Relaxed structures from a DFT study of interstitial Cu in AlAs (F-43m)

They can include metastable forms and reference structures, such as a clean host or a free molecule. Learned potentials proposed many of the starting structures, and made any amorphous part.

A periodic cell (Al27As27Cu, charge +1), relaxed in r2SCAN:
55
Lattice="-8.5181 0 8.5181 0 8.5181 8.5181 -8.5181 8.5181 0" pbc="T T T"
Al -2.784 2.754 0.035
Al -5.672 5.658 0.02
Al -0.04 2.759 2.777
Al -2.849 5.654 2.826
Al -5.673 8.485 2.836
As -4.256 4.233 4.241
As -7.089 7.066 4.246
As -9.936 9.901 4.261
Al -0.046 5.668 5.648
Al -5.68 0.035 5.654
Al -2.838 2.824 5.661
Al -5.672 5.649 5.662
Al -11.322 5.657 5.666
Al -8.501 8.482 5.663
Al -2.855 8.491 5.655
Al -5.68 11.313 5.658
As -7.094 4.233 7.077
As -9.933 7.084 7.086
As -4.259 7.072 7.077
As -12.764 9.923 7.088
As -7.103 9.921 7.08
As -9.936 12.754 7.081
Al -5.674 2.824 8.495
Al -8.51 5.653 8.485
Al -2.844 5.655 8.492
Al -11.352 8.5 8.502
Al -5.682 8.489 8.482
Al -0.024 8.513 8.531
Al -8.52 11.338 8.497
As -9.932 4.252 9.921
As -12.766 7.086 9.923
As -7.116 7.091 9.905
As -15.592 9.902 9.916
As -9.942 9.927 9.912
As -4.276 9.898 9.924
As -7.099 12.747 9.917
As -12.774 12.755 9.917
As -9.93 15.568 9.922
Al -5.69 5.666 11.291
Al -8.53 8.507 11.325
Al -2.803 8.513 11.309
Al -11.358 11.339 11.334
Al -5.676 11.341 11.343
Al -8.504 14.164 11.351
As -9.95 7.093 12.74
As -7.113 9.924 12.741
As -15.654 12.742 12.721
As -12.775 15.614 12.747
As -12.775 9.924 12.752
As -9.94 12.748 12.756
Al -8.512 11.342 14.176
Cu -14.177 14.1 14.185
As -9.929 9.9 15.58
As -12.737 12.726 15.642
As -15.62 15.613 15.596

A periodic cell (Al27As27Cu, charge -1), relaxed in r2SCAN:
55
Lattice="-8.5181 0 8.5181 0 8.5181 8.5181 -8.5181 8.5181 0" pbc="T T T"
Al -5.671 5.674 0.007
Al -5.674 2.837 2.843
Al -8.466 5.687 2.831
Al -2.837 5.678 2.84
Al -5.678 8.481 2.842
Al -8.51 11.336 2.83
As -4.262 4.268 4.265
As -7.105 7.114 4.276
As -9.934 9.932 4.256
Al -5.665 0.006 5.666
Al -8.487 2.842 5.673
Al -2.841 2.836 5.679
Al -11.27 5.674 5.676
Al -5.687 5.684 5.69
Al -0.007 5.672 5.671
Al -8.536 8.515 5.703
Al -2.845 8.487 5.676
Al -5.72 11.23 5.723
As -7.114 4.274 7.115
As -9.958 7.138 7.148
As -4.276 7.117 7.108
As -12.776 9.931 7.095
As -9.93 12.778 7.085
As -7.176 9.923 7.181
Al -5.676 2.837 8.485
Al -8.522 5.696 8.534
Al -2.828 5.688 8.467
Al -5.699 8.511 8.544
Al -2.825 11.336 8.512
Al -11.337 8.591 8.589
Al -8.595 11.347 8.598
As -12.786 12.813 9.806
As -9.931 4.252 9.935
As -12.771 7.097 9.932
As -15.598 9.929 9.929
As -4.252 9.931 9.937
As -7.083 12.778 9.933
As -9.918 15.606 9.92
As -7.132 7.128 9.975
As -10.072 10.082 10.078
Al -5.656 5.659 11.284
Al -8.583 8.587 11.341
Al -11.338 17.028 11.344
Al -11.655 11.665 11.65
As -9.933 7.099 12.774
As -12.818 9.845 12.811
As -7.093 9.935 12.777
As -15.65 12.76 12.793
As -9.819 12.819 12.788
As -12.764 15.655 12.775
Cu -13.133 13.069 13.153
As -9.929 9.932 15.594
As -15.602 15.608 15.602
As -12.786 12.764 15.652
Al -17.022 17.028 17.02

A periodic cell (Al27As27Cu, atomic moments summing to 0.3 μB), relaxed in r2SCAN:
55
Lattice="-8.5181 0 8.5181 0 8.5181 8.5181 -8.5181 8.5181 0" pbc="T T T"
Al -5.67 2.84 2.848
Al -8.483 5.684 2.842
Al -2.84 5.679 2.846
Al -5.68 8.493 2.847
As -9.944 9.937 4.249
As -4.266 4.271 4.268
As -7.108 7.113 4.282
Al -8.5 2.84 5.684
Al -2.846 2.84 5.673
Al -11.26 5.719 5.733
Al -5.688 5.687 5.69
Al -8.539 8.529 5.687
Al -2.845 8.498 5.684
Al -5.743 11.241 5.752
As -7.113 4.275 7.113
As -4.281 7.115 7.11
As -12.783 9.939 7.09
As -9.94 12.78 7.083
As -9.935 7.163 7.169
As -7.182 9.918 7.184
Al -5.683 2.839 8.499
Al -14.191 5.682 8.525
Al -8.53 5.68 8.534
Al -2.839 5.687 8.485
Al -5.684 8.528 8.542
Al -2.814 11.327 8.513
Al -11.37 8.585 8.575
Al -8.579 11.38 8.58
As -9.938 4.251 9.944
As -12.77 7.098 9.94
As -7.165 7.161 9.943
As -15.598 9.92 9.928
As -4.248 9.935 9.946
As -12.8 12.811 9.882
As -7.082 12.778 9.942
As -9.92 15.593 9.924
As -10.029 10.04 10.03
Al -5.725 5.718 11.264
Al -17.024 11.329 11.338
Al -11.334 17.016 11.337
Al -8.575 8.585 11.372
Al -11.486 11.488 11.484
As -9.937 7.1 12.777
As -12.813 9.903 12.813
As -7.09 9.94 12.785
As -15.626 12.763 12.783
As -9.888 12.811 12.801
As -12.768 15.619 12.774
Cu -13.116 13.076 13.126
Al -8.52 5.681 14.194
Al -14.191 17.032 14.192
As -9.923 9.919 15.603
As -12.776 12.764 15.633
As -15.604 15.605 15.608
Al -17.024 17.019 17.029

A periodic cell (Al27As27Cu, charge +1), relaxed in r2SCAN:
55
Lattice="-8.5181 0 8.5181 0 8.5181 8.5181 -8.5181 8.5181 0" pbc="T T T"
Al -0.027 2.839 2.82
Al -8.529 5.7 2.832
As -4.292 4.278 4.23
As -7.113 7.126 4.24
As -9.96 9.937 4.237
Al -2.874 2.843 5.609
Al -5.704 5.696 5.651
Al -8.534 8.531 5.66
Al -2.855 8.526 5.675
Al -5.684 11.356 5.682
Al -8.536 14.18 5.683
As -12.829 9.929 7.036
As -7.121 4.284 7.072
As -9.942 7.111 7.083
As -4.294 7.116 7.075
As -7.112 9.937 7.086
As -9.99 12.76 7.115
Al -5.741 2.852 8.494
Al -8.544 5.675 8.508
Al -2.871 5.739 8.512
Al -11.359 8.496 8.509
Al -5.698 8.521 8.514
Al -0.022 8.527 8.51
Al -8.485 11.356 8.523
Al -2.857 11.354 8.51
Al -5.681 14.194 8.515
Cu -11.464 11.168 8.656
As -9.958 4.261 9.923
As -12.792 7.115 9.928
As -7.106 7.08 9.928
As -15.634 9.945 9.926
As -4.284 9.942 9.927
As -12.804 12.81 9.941
As -7.11 12.797 9.941
As -9.953 15.635 9.937
As -9.879 9.911 9.987
Al -11.377 5.677 11.332
Al -14.207 8.534 11.343
Al -2.871 8.523 11.344
Al -5.697 11.355 11.34
Al -5.733 5.684 11.402
Al -8.485 8.437 11.421
Al -11.351 11.367 11.403
As -9.968 7.071 12.793
As -12.789 9.945 12.77
As -7.112 9.944 12.777
As -15.648 12.756 12.787
As -9.932 12.801 12.78
As -12.786 15.606 12.775
Al -5.747 8.453 14.161
Al -8.537 11.357 14.196
Al -11.367 14.194 14.204
As -9.955 9.943 15.607
As -12.789 12.78 15.613
As -15.649 15.597 15.627

A periodic cell (Al27As27Cu, charge +1), relaxed in r2SCAN:
55
Lattice="-8.5181 0 8.5181 0 8.5181 8.5181 -8.5181 8.5181 0" pbc="T T T"
Al -5.674 5.67 0.019
Al -8.5 8.489 0.023
Al -2.869 5.675 2.841
Al -5.664 2.848 2.856
Al -8.497 5.668 2.856
Al -11.336 8.485 2.854
Al -5.667 8.507 2.859
Al -8.506 11.296 2.851
As -4.247 4.258 4.279
As -7.079 7.093 4.273
As -9.932 9.913 4.273
Al -8.494 2.848 5.688
Al -11.332 5.667 5.684
Al -5.654 5.689 5.693
Al -8.493 8.507 5.685
Al -11.361 11.328 5.678
Al -2.826 8.579 5.754
Al -5.592 11.324 5.756
Al -8.528 14.16 5.752
As -7.067 4.259 7.1
As -9.929 7.103 7.095
As -4.227 7.105 7.118
As -12.785 9.914 7.088
As -7.08 9.932 7.117
As -9.955 12.744 7.114
Al -11.318 2.85 8.548
Al -8.506 5.672 8.48
Al -11.36 8.507 8.508
Al -5.588 8.582 8.517
Al -14.194 11.328 8.511
Al -8.501 11.356 8.529
Al -11.343 14.184 8.536
As -12.776 7.104 9.938
As -7.068 7.126 9.875
As -15.598 9.917 9.944
As -9.951 9.945 9.917
As -12.765 12.742 9.926
As -7.088 12.77 9.949
As -9.888 4.282 9.981
As -4.208 9.96 9.98
As -9.922 15.594 9.952
Al -8.518 8.599 11.343
Al -14.123 14.165 11.348
Al -11.338 11.355 11.37
Cu -8.116 6.071 11.729
As -9.98 7.118 12.798
As -12.751 9.931 12.788
As -7.081 9.945 12.788
As -15.58 12.698 12.817
As -9.919 12.77 12.784
As -12.765 15.596 12.788
Al -14.201 17.008 14.191
As -15.61 15.599 15.625
As -9.888 9.957 15.657
As -12.737 12.79 15.654

A periodic cell (Al27As27Cu, atomic moments summing to 0.3 μB), relaxed in r2SCAN:
55
Lattice="-8.5181 0 8.5181 0 8.5181 8.5181 -8.5181 8.5181 0" pbc="T T T"
Al -0.019 2.825 2.832
Al -2.827 5.638 2.827
Al -8.453 5.716 2.822
As -4.253 4.242 4.248
As -7.001 7.18 4.161
As -9.935 9.92 4.247
Al -5.663 5.716 5.617
Al -8.455 8.51 5.618
Al -2.825 8.501 5.69
Al -11.346 11.342 5.657
Al -5.667 11.341 5.702
Al -8.518 14.163 5.684
As -7.086 4.296 7.04
As -9.866 7.074 7.03
As -4.246 7.083 7.091
As -12.765 9.917 7.059
As -7.084 9.918 7.1
As -9.937 12.748 7.101
Al -5.767 2.851 8.479
Al -8.498 5.665 8.505
Al -11.306 8.391 8.465
Al -5.664 8.495 8.516
Al -0.009 8.501 8.508
Al -8.494 11.34 8.508
Al -11.342 14.19 8.508
Al -5.664 14.153 8.507
Cu -12.331 10.345 9.51
As -9.922 4.251 9.914
As -12.74 7.033 9.9
As -7.089 7.077 9.938
As -15.668 9.949 9.912
As -9.899 9.916 9.927
As -4.246 9.924 9.927
As -12.765 12.795 9.934
As -7.084 12.757 9.932
As -9.929 15.603 9.929
Al -14.049 8.639 11.214
Al -5.668 11.334 11.35
Al -11.351 17.015 11.348
Al -8.516 8.471 11.375
Al -14.211 14.167 11.377
Al -11.31 11.376 11.458
As -9.942 7.066 12.783
As -7.092 9.915 12.773
As -12.745 9.952 12.829
As -15.62 12.741 12.786
As -9.87 12.819 12.772
As -12.773 15.595 12.772
Al -8.498 11.345 14.182
Al -11.34 14.184 14.182
Al -14.211 16.99 14.196
As -9.915 9.935 15.596
As -12.751 12.768 15.604
As -15.618 15.585 15.625
Al -11.34 11.338 17.023

A periodic cell (Al27As27Cu, atomic moments summing to 0.3 μB), relaxed in r2SCAN:
55
Lattice="-8.5181 0 8.5181 0 8.5181 8.5181 -8.5181 8.5181 0" pbc="T T T"
Al -8.419 5.812 2.688
Al -0.049 2.83 2.838
Al -2.863 5.653 2.839
Al -5.671 8.546 2.922
As -4.298 4.254 4.242
As -9.978 9.926 4.248
As -7.106 7.128 4.29
Al -2.876 2.831 5.662
Al -5.702 5.683 5.67
Al -0.051 5.655 5.651
Al -8.539 8.528 5.679
As -7.13 4.271 7.067
As -9.957 7.108 7.075
As -4.278 7.119 7.061
As -12.813 9.934 7.078
As -7.105 9.959 7.059
As -9.974 12.771 7.083
Al -5.706 2.861 8.482
Al -8.543 5.684 8.495
Al -2.889 5.68 8.485
Al -11.358 8.536 8.485
Al -5.701 8.529 8.483
Al -0.127 8.541 8.461
Al -8.534 11.345 8.485
Al -5.662 14.096 8.455
Cu -15.118 7.592 9.419
As -9.962 4.259 9.916
As -12.749 7.107 9.908
As -7.123 7.113 9.905
As -15.64 9.981 9.906
As -9.957 9.956 9.911
As -4.277 9.952 9.895
As -7.099 12.743 9.885
As -12.811 12.788 9.908
As -10.024 15.641 9.889
Al -5.715 5.683 11.326
Al -8.544 8.525 11.324
Al -2.89 8.524 11.327
Al -5.7 11.344 11.322
Al -11.336 11.419 11.321
As -12.752 9.998 12.747
As -7.129 9.951 12.74
As -9.884 12.874 12.667
As -12.814 15.625 12.74
As -9.966 7.106 12.752
As -15.648 12.776 12.75
Al -5.705 8.531 14.147
Al -8.541 11.411 14.119
Al -11.333 14.22 14.114
Al -11.38 8.528 14.162
Al -14.208 11.375 14.161
As -9.965 9.989 15.542
As -12.739 12.785 15.531
As -15.64 15.621 15.547
Al -11.374 11.367 17.002

A periodic cell (Al27As27Cu, charge -1), relaxed in r2SCAN:
55
Lattice="-8.5181 0 8.5181 0 8.5181 8.5181 -8.5181 8.5181 0" pbc="T T T"
Al -5.619 5.622 0.033
Al -2.811 2.771 0.128
Cu -1.172 1.326 1.236
Al -2.73 0.128 2.781
Al -5.721 2.839 2.897
Al -8.518 5.659 2.874
Al -2.844 5.687 2.898
Al -5.679 8.496 2.881
Al -8.589 11.298 2.868
As -4.271 4.254 4.316
As -7.112 7.095 4.308
As -9.95 9.953 4.406
Al -8.512 2.824 5.722
Al -11.363 5.678 5.705
Al -5.686 5.673 5.735
Al -14.129 8.495 5.659
Al -8.528 8.515 5.747
Al -2.83 8.501 5.728
Al -5.659 11.351 5.715
Al -8.494 14.143 5.665
Al -11.368 11.361 5.768
As -9.937 7.08 7.14
As -7.087 9.942 7.128
As -9.92 12.787 7.133
As -7.105 4.254 7.155
As -4.261 7.099 7.158
As -12.779 9.925 7.153
Al -8.529 5.684 8.579
Al -11.351 8.498 8.563
Al -5.704 8.519 8.571
Al -14.189 11.342 8.562
Al -8.506 11.355 8.553
Al -11.345 14.176 8.56
As -15.588 9.895 9.946
As -9.904 15.578 9.948
As -9.946 4.323 9.998
As -12.78 7.083 9.983
As -7.093 7.084 9.983
As -9.927 9.932 9.974
As -4.362 9.946 10.002
As -12.772 12.767 9.977
As -7.09 12.786 9.97
Al -8.513 8.501 11.399
Al -11.349 11.347 11.398
Al -14.174 14.197 11.409
As -12.702 15.645 12.745
As -9.93 7.087 12.83
As -12.77 9.919 12.816
As -7.104 9.925 12.829
As -15.606 12.724 12.764
As -9.932 12.768 12.821
As -15.497 15.513 15.549
As -9.889 9.891 15.636
As -12.709 12.722 15.669
Al -16.906 16.866 16.956

A periodic cell (Al27As27Cu, charge -1), relaxed in r2SCAN:
55
Lattice="-8.5181 0 8.5181 0 8.5181 8.5181 -8.5181 8.5181 0" pbc="T T T"
Al -2.868 2.849 0.112
Al -5.715 2.859 2.902
Al -11.383 8.533 2.885
Al -5.72 8.516 2.857
As -4.274 4.287 4.267
As -7.132 7.108 4.29
As -9.949 9.968 4.263
Al -5.699 0.015 5.691
Al -8.525 2.859 5.694
Al -2.859 2.859 5.687
Al -11.387 5.711 5.7
Al -5.708 5.657 5.692
Al -2.851 8.425 5.674
Al -8.574 8.531 5.699
Al -5.807 11.364 5.696
Cu -3.83 10.402 6.647
As -7.131 4.28 7.121
As -4.247 7.004 7.068
As -9.967 7.113 7.115
As -12.801 9.962 7.11
As -7.252 9.993 7.099
As -9.957 12.805 7.1
Al -5.263 8.978 8.094
Al -5.704 2.861 8.532
Al -11.384 8.535 8.529
Al -0.032 8.516 8.545
Al -8.592 11.378 8.545
Al -11.383 14.181 8.531
Al -5.723 14.203 8.549
Al -8.466 5.78 8.568
As -6.983 7.277 9.806
As -9.918 4.322 9.932
As -12.809 7.109 9.952
As -15.649 9.954 9.956
As -9.977 9.955 9.959
As -12.814 12.805 9.956
As -7.139 12.78 9.968
As -9.98 15.626 9.959
As -4.264 9.997 10.078
Al -5.742 5.781 11.295
Al -8.467 8.509 11.292
Al -8.54 2.878 11.367
Al -11.363 5.694 11.359
Al -11.389 11.38 11.351
Al -8.554 14.205 11.383
As -9.904 7.117 12.727
As -12.789 9.954 12.736
As -7.13 9.953 12.802
As -15.625 12.839 12.751
As -9.974 12.789 12.8
As -12.803 15.628 12.791
Al -8.536 5.697 14.189
As -9.916 9.956 15.615
As -12.799 12.844 15.634
As -15.644 15.629 15.633

A periodic cell (Al64As64Cu, charge +1), relaxed in r2SCAN:
129
Lattice="-11.3574 0 11.3574 0 11.3574 11.3574 -11.3574 11.3574 0" pbc="T T T"
Al -0.037 0.033 0.037
Al -2.838 2.834 0.007
Al -8.514 8.521 0.05
Al -5.628 5.623 0.052
Al -2.84 0.003 2.839
Al -5.673 2.834 2.842
Al -0.008 2.834 2.838
Al -8.518 5.681 2.846
Al -2.84 5.667 2.84
Al -11.357 8.519 2.845
Al -5.68 8.518 2.848
Al -8.52 11.358 2.848
As -4.262 4.259 4.261
As -7.1 7.101 4.259
As -9.939 9.939 4.26
As -12.777 12.773 4.26
Al -5.642 0.034 5.641
Al -0.049 5.628 5.63
Al -8.518 2.849 5.677
Al -2.842 2.835 5.672
Al -11.358 5.681 5.68
Al -5.681 5.68 5.678
Al -14.193 8.518 5.681
Al -8.52 8.518 5.681
Al -2.851 8.518 5.677
Al -11.356 11.356 5.681
Al -5.683 11.358 5.68
Al -8.52 14.192 5.681
As -7.1 4.263 7.097
As -9.939 7.1 7.098
As -4.262 7.101 7.097
As -12.778 9.939 7.098
As -7.101 9.94 7.098
As -15.616 12.779 7.104
As -9.939 12.779 7.099
As -12.785 15.611 7.104
Al -8.522 0.059 8.515
Al -11.361 2.849 8.519
Al -5.68 2.848 8.515
Al -14.192 5.681 8.519
Al -8.52 5.681 8.518
Al -2.848 5.681 8.515
Al -16.991 8.521 8.524
Al -11.357 8.518 8.518
Al -5.683 8.519 8.517
Al -0.054 8.524 8.51
Al -14.19 11.358 8.517
Al -8.52 11.356 8.518
Al -2.851 11.36 8.518
Al -11.357 14.191 8.517
Al -5.683 14.191 8.518
Al -8.521 16.997 8.518
As -9.941 4.263 9.938
As -12.779 7.101 9.937
As -7.101 7.101 9.936
As -9.94 9.94 9.936
As -4.263 9.94 9.936
As -15.612 9.95 9.948
As -18.449 12.787 9.946
As -12.778 12.78 9.937
As -7.101 12.779 9.937
As -15.619 15.621 9.935
As -9.947 15.619 9.944
As -12.783 18.453 9.941
Al -8.522 2.848 11.357
Al -11.359 5.68 11.356
Al -5.682 5.682 11.355
Al -14.191 8.517 11.357
Al -8.52 8.519 11.354
Al -2.847 8.521 11.355
Al -17.031 11.367 11.364
Al -11.358 11.358 11.354
Al -5.683 11.356 11.355
Al -14.198 14.201 11.353
Al -8.52 14.191 11.354
Al -11.366 17.034 11.362
As -12.776 4.258 12.775
As -15.611 7.106 12.784
As -9.941 7.101 12.775
As -12.78 9.942 12.775
As -7.102 9.94 12.775
As -18.447 9.95 12.784
As -21.29 12.779 12.779
As -15.615 12.788 12.78
As -9.941 12.781 12.774
As -4.261 12.774 12.776
As -18.46 15.621 12.775
As -12.784 15.62 12.779
As -7.107 15.608 12.784
As -15.62 18.462 12.774
As -9.944 18.451 12.779
As -12.781 21.289 12.78
Al -8.522 5.681 14.189
Al -11.361 8.518 14.186
Al -5.683 8.521 14.19
Al -14.2 11.359 14.195
Al -8.52 11.36 14.186
Al -17.042 14.201 14.197
Al -11.358 14.201 14.194
Al -14.199 17.044 14.196
As -12.785 7.106 15.61
As -15.619 9.942 15.616
As -9.953 9.953 15.605
As -18.458 12.78 15.617
As -12.785 12.788 15.61
As -7.107 12.779 15.614
As -21.29 15.61 15.609
As -15.616 15.62 15.611
As -9.939 15.62 15.616
As -18.454 18.454 15.612
As -12.777 18.46 15.618
As -15.615 21.289 15.613
Al -8.528 8.524 16.983
Al -11.369 11.369 17.026
Al -14.201 14.201 17.037
Al -17.034 17.034 17.029
As -12.789 9.953 18.442
As -9.952 12.79 18.444
As -18.452 15.619 18.449
As -21.328 18.442 18.425
As -18.451 21.316 18.443
As -15.621 12.781 18.454
As -12.78 15.621 18.456
As -15.617 18.452 18.451
Cu -19.861 19.809 19.882
As -12.78 12.779 21.288
As -15.61 15.608 21.288
As -18.424 18.432 21.331
As -21.306 21.314 21.301

A periodic cell (Al64As64Cu, charge -1), relaxed in r2SCAN:
129
Lattice="-11.3574 0 11.3574 0 11.3574 11.3574 -11.3574 11.3574 0" pbc="T T T"
Al -8.525 8.521 0.02
Al -2.839 0.007 2.838
Al -0.001 2.844 2.841
Al -8.525 5.686 2.843
Al -2.844 5.686 2.845
Al -5.686 8.524 2.845
As -4.265 4.264 4.266
As -7.107 7.108 4.268
As -9.947 9.949 4.261
As -12.782 12.787 4.261
Al -5.669 0.009 5.673
Al -8.523 2.842 5.684
Al -11.37 5.691 5.687
Al -5.686 5.685 5.687
Al -14.145 8.535 5.674
Al -8.529 8.53 5.688
Al -2.844 8.523 5.686
Al -11.366 11.369 5.688
Al -5.69 11.372 5.69
Al -14.198 14.199 5.688
Al -8.53 14.156 5.685
Al -11.36 17.026 5.677
As -7.106 4.267 7.107
As -9.948 7.112 7.11
As -4.267 7.108 7.108
As -12.775 9.969 7.112
As -7.111 9.951 7.111
As -15.617 12.783 7.103
As -9.967 12.779 7.114
As -12.782 15.62 7.105
Al -8.516 0.018 8.518
Al -5.683 2.842 8.524
Al -14.16 5.684 8.523
Al -8.527 5.688 8.528
Al -2.842 5.685 8.526
Al -16.947 8.522 8.515
Al -11.37 8.532 8.529
Al -5.687 8.53 8.529
Al -0.02 8.519 8.525
Al -14.204 11.37 8.537
Al -8.532 11.372 8.531
Al -11.384 14.192 8.539
Al -5.687 14.16 8.528
Al -8.554 16.917 8.553
As -9.945 4.264 9.945
As -7.109 7.112 9.949
As -4.261 9.949 9.947
As -18.462 12.788 9.947
As -15.623 15.624 9.946
As -12.787 18.465 9.949
As -12.779 7.116 9.961
As -15.623 9.982 9.983
As -9.953 9.954 9.953
As -12.797 12.787 9.962
As -7.115 12.78 9.965
As -10.007 15.601 10.007
Al -11.357 0.004 11.356
Al -14.2 2.845 11.357
Al -11.364 5.691 11.364
Al -5.687 5.691 11.371
Al -14.206 8.533 11.373
Al -8.529 8.531 11.37
Al -17.048 11.397 11.4
Al -11.375 11.368 11.379
Al -5.689 11.369 11.366
Al -19.872 14.201 11.366
Al -14.213 14.207 11.389
Al -8.537 14.193 11.385
Al -11.41 17.049 11.411
Al -5.675 17.026 11.358
Al -14.196 19.877 11.367
As -12.782 4.268 12.781
As -15.624 7.102 12.78
As -9.962 7.115 12.779
As -18.464 9.946 12.787
As -12.793 9.948 12.798
As -7.113 9.968 12.776
As -21.298 12.783 12.777
As -15.639 12.82 12.824
As -9.957 12.786 12.801
As -4.262 12.788 12.781
As -18.455 15.612 12.777
As -12.824 15.632 12.826
As -7.104 15.621 12.782
As -15.605 18.46 12.774
As -9.948 18.465 12.788
As -12.776 21.307 12.776
Al -5.672 8.534 14.146
Al -8.525 5.68 14.157
Al -11.368 8.533 14.211
Al -19.875 11.368 14.2
Al -14.21 11.382 14.213
Al -8.535 11.366 14.21
Al -11.387 14.206 14.215
Al -5.687 14.199 14.2
Al -11.367 19.877 14.197
Al -17.018 14.271 14.273
Al -14.269 17.019 14.27
As -18.476 18.494 15.485
As -12.78 7.102 15.625
As -15.626 9.945 15.626
As -9.975 9.974 15.632
As -18.459 12.781 15.612
As -12.821 12.819 15.642
As -7.102 12.782 15.619
As -21.284 15.616 15.615
As -9.945 15.625 15.624
As -12.774 18.46 15.606
As -15.611 21.292 15.611
As -15.757 15.763 15.758
Al -8.502 8.509 16.956
Al -11.395 11.394 17.05
Al -14.272 14.271 17.018
Al -17.329 17.338 17.324
As -12.787 9.946 18.465
As -15.614 12.782 18.458
As -9.945 12.788 18.463
As -18.497 15.511 18.492
As -12.778 15.614 18.456
As -21.337 18.454 18.472
As -15.493 18.499 18.476
As -18.453 21.341 18.459
Cu -18.812 18.761 18.827
Al -14.201 11.368 19.875
Al -11.365 14.202 19.872
As -12.778 12.784 21.297
As -15.616 15.618 21.282
As -18.471 18.458 21.337
As -21.294 21.298 21.293

A periodic cell (Al64As64Cu, atomic moments summing to 0.3 μB), relaxed in r2SCAN:
129
Lattice="-11.3574 0 11.3574 0 11.3574 11.3574 -11.3574 11.3574 0" pbc="T T T"
Al -8.52 8.519 0.005
Al -8.514 5.677 2.835
Al -2.834 5.669 2.833
Al -5.677 8.514 2.836
Al -8.516 11.354 2.837
As -4.255 4.253 4.254
As -7.095 7.096 4.256
As -9.937 9.938 4.259
As -12.771 12.772 4.25
Al -11.355 5.678 5.675
Al -5.674 5.674 5.674
Al -14.159 8.52 5.67
Al -8.515 8.516 5.676
Al -2.836 8.514 5.676
Al -11.356 11.357 5.679
Al -14.189 14.188 5.671
Al -8.519 14.164 5.673
As -7.095 4.256 7.093
As -9.936 7.098 7.095
As -4.256 7.096 7.094
As -12.77 9.947 7.103
As -7.097 9.938 7.096
As -15.613 12.773 7.091
As -9.945 12.774 7.103
As -12.773 15.613 7.092
Al -8.518 0.003 8.517
Al -11.353 2.838 8.513
Al -5.676 2.834 8.512
Al -14.165 5.673 8.516
Al -8.514 5.677 8.513
Al -2.835 5.677 8.512
Al -11.354 8.518 8.515
Al -5.677 8.516 8.514
Al -0.005 8.519 8.519
Al -14.186 11.37 8.517
Al -8.518 11.355 8.516
Al -2.838 11.354 8.515
Al -11.375 14.181 8.518
Al -5.675 14.165 8.518
Al -16.932 8.552 8.551
Al -8.565 16.921 8.564
As -9.935 4.261 9.934
As -12.772 7.105 9.942
As -7.097 7.098 9.934
As -9.939 9.941 9.937
As -4.26 9.937 9.935
As -18.455 12.777 9.933
As -7.104 12.774 9.943
As -15.614 15.616 9.931
As -12.777 18.457 9.934
As -15.591 9.984 9.982
As -12.784 12.781 9.95
As -9.993 15.585 9.992
Al -8.514 2.837 11.352
Al -11.355 5.68 11.354
Al -5.677 5.678 11.353
Al -14.187 8.515 11.369
Al -8.517 8.518 11.352
Al -17.045 11.385 11.385
Al -11.36 11.356 11.359
Al -5.68 11.357 11.355
Al -14.204 14.202 11.369
Al -8.518 14.182 11.373
Al -11.391 17.046 11.39
Al -14.193 19.872 11.352
As -12.77 4.255 12.769
As -15.615 7.093 12.772
As -9.944 7.106 12.77
As -18.455 9.936 12.777
As -12.783 9.946 12.782
As -7.105 9.947 12.769
As -21.287 12.772 12.768
As -15.626 12.802 12.801
As -9.95 12.781 12.783
As -4.252 12.772 12.769
As -18.45 15.61 12.767
As -12.803 15.623 12.801
As -7.093 15.614 12.773
As -15.607 18.453 12.765
As -9.935 18.457 12.776
As -12.768 21.291 12.767
Al -8.518 5.672 14.163
Al -11.37 8.515 14.187
Al -5.671 8.52 14.157
Al -14.204 11.368 14.203
Al -8.518 11.369 14.186
Al -22.709 14.187 14.186
Al -17.031 14.232 14.231
Al -11.37 14.203 14.204
Al -5.671 14.188 14.189
Al -14.229 17.033 14.228
Al -11.354 19.873 14.192
Al -14.186 22.709 14.185
As -18.472 18.479 15.548
As -12.773 7.092 15.615
As -15.615 9.934 15.614
As -9.983 9.982 15.591
As -18.451 12.771 15.607
As -12.802 12.802 15.624
As -7.092 12.772 15.613
As -21.277 15.603 15.601
As -9.932 15.616 15.613
As -12.767 18.453 15.605
As -15.601 21.279 15.6
As -15.685 15.69 15.683
Al -8.549 8.55 16.932
Al -17.035 11.357 17.034
Al -11.386 11.385 17.044
Al -14.232 14.232 17.029
Al -8.513 14.192 17.032
Al -22.709 17.008 17.011
Al -17.01 22.708 17.01
Al -17.146 17.149 17.144
As -15.609 12.772 18.45
As -12.769 15.611 18.448
As -18.448 21.311 18.447
As -12.778 9.936 18.454
As -9.935 12.778 18.454
As -18.479 15.561 18.476
As -21.312 18.448 18.451
As -15.552 18.48 18.47
Cu -18.789 18.761 18.792
As -12.77 12.772 21.286
As -15.603 15.604 21.275
As -18.452 18.448 21.311
As -21.291 21.292 21.29
Al -11.354 11.355 22.71
Al -14.187 14.188 22.708
Al -17.011 17.008 22.708

A periodic cell (Al27As27Cu, charge +1), relaxed in r2SCAN:
55
Lattice="-8.5181 0 8.5181 0 8.5181 8.5181 -8.5181 8.5181 0" pbc="T T T"
Al -0.079 2.875 2.822
Al -2.882 5.665 2.805
Al -5.679 8.482 2.86
As -4.312 4.263 4.22
As -9.96 9.936 4.24
As -7.124 7.087 4.251
Al -2.856 2.884 5.608
Al -0.088 5.636 5.593
Al -5.702 5.673 5.669
Al -8.54 8.508 5.663
Al -2.863 8.497 5.666
Al -5.703 11.328 5.662
As -7.112 4.25 7.088
As -9.947 7.084 7.082
As -4.278 7.086 7.085
As -12.726 9.943 7.079
As -7.121 9.925 7.079
As -9.966 12.766 7.086
Cu -14.797 9.077 7.907
Al -5.661 2.926 8.544
Al -8.532 5.669 8.502
Al -2.858 5.672 8.5
Al -11.343 8.485 8.514
Al -5.703 8.498 8.495
Al -0.11 8.459 8.534
Al -8.535 11.333 8.494
Al -2.871 11.324 8.498
Al -5.688 14.144 8.501
As -9.984 4.263 9.893
As -12.813 7.094 9.902
As -7.112 7.085 9.921
As -9.95 9.924 9.921
As -4.282 9.911 9.918
As -7.12 12.758 9.913
As -15.633 9.936 9.987
As -12.754 12.782 9.963
As -9.964 15.569 9.965
Al -5.704 5.663 11.341
Al -8.532 8.497 11.328
Al -2.857 8.51 11.342
Al -5.699 11.332 11.319
Al -11.352 11.323 11.362
Al -8.517 14.154 11.363
As -9.982 7.1 12.729
As -7.121 9.929 12.743
As -12.762 15.574 12.746
As -12.789 9.925 12.768
As -15.638 12.754 12.752
As -9.942 12.75 12.783
Al -5.666 8.478 14.06
Al -8.526 11.324 14.198
Al -11.36 14.163 14.199
As -9.961 9.912 15.604
As -12.794 12.748 15.593
As -15.655 15.526 15.573
